Crystal record: GeSSe (P2)

The starting structure is a calculated one from the Alexandria database (agm002129921).

The geometry is from r2SCAN+D3(BJ) (VASP, 500 eV cutoff) under symmetry constraints. Values from the hybrid HSE06+D3(BJ) (VASP) and rev-vdW-DF2 (VASP) follow a separate relaxation.

Computing times, on virtual CPUs of a shared Intel Xeon server
Method | k-points | One run
r2SCAN+D3(BJ) (VASP) | 10×10×6 | not given
r2SCAN+D3(BJ) (GPAW) | 10×10×6 | 4.7 min on 2 CPUs
rev-vdW-DF2 (VASP) | 10×10×6 | not given
r2SCAN (VASP) | 10×10×6 | not given
HSE06+D3(BJ) (VASP) | 5×5×3 | not given
RPA@r2SCAN (VASP) | n/a | not given
One run is the wall time to compute the 3-atom cell from scratch, at fixed geometry with those k-points, plus any analysis of its bands, orbitals and charges, which differs between methods. Semilocal runs correct the energies, forces and stresses of HSE06+D3(BJ) (VASP) for a coarse k-mesh, and a single run's time leaves them out. The RPA's time for a cell covers about twenty starts of its program, on the primitive cell and several k-meshes, which count as one run.

To within 0.02 Å, the relaxed crystal has the higher symmetry Pmm2. In a test of crystals so near a higher symmetry, about one in twenty had stopped over 1 meV per atom short of its minimum. The formation energy's elemental references include the S8 molecule. HSE06+D3(BJ) (VASP): In tests on layered crystals, this functional made a layer's own lattice about 1% too small, and put the layers about 3% too close. The HSE06+D3(BJ) k-mesh is coarse, which can put its gap about 0.05 eV off. The density of states is a broadened average over interpolated bands, and can be 20% or more from the value at the Fermi level itself.

The crystal is monoclinic (P2). Its primitive cell in POSCAR format:
GeSSe
1.0
3.4733 -0.1646 -0.5038
0.1676 3.616 -0.0345
0.8217 0.016 5.6597
S Ge Se
1 1 1
Direct
0.5032 0.9998 0.246
0.0032 0.9998 0.0003
0.0032 0.4998 0.7353

Property | Method and value
Band gap (eV) | r2SCAN+D3(BJ) gives 0.30, HSE06+D3(BJ) gives 0.97, rev-vdW-DF2 gives 0.00
Formation energy (eV/atom) | r2SCAN+D3(BJ) gives −0.335, HSE06+D3(BJ) gives −0.358, rev-vdW-DF2 gives −0.272
Volume per atom (Å³) | r2SCAN+D3(BJ) gives 24.25, HSE06+D3(BJ) gives 23.37, rev-vdW-DF2 gives 24.34
Bulk modulus (GPa) | r2SCAN+D3(BJ) gives 30, rev-vdW-DF2 gives 27
Density of states at E_F (states/eV per atom) | rev-vdW-DF2 gives 0.11
Shear modulus (GPa) | r2SCAN+D3(BJ) gives 14, rev-vdW-DF2 gives 11

In r2SCAN+D3(BJ) the gap is direct; the valence edge is mainly Se p; the conduction edge is mainly Ge s and S p.

At 0 K, rev-vdW-DF2 finds no imaginary vibration at the zone centre. The RPA's numerical error is about 5 meV per atom in a crystal with a clear gap and 15 in one without, or at times three times that, so it doesn't resolve smaller differences. In RPA@r2SCAN (VASP), at the r2SCAN+D3(BJ) geometry, this crystal's formation energy from the elements is −0.367 eV/atom.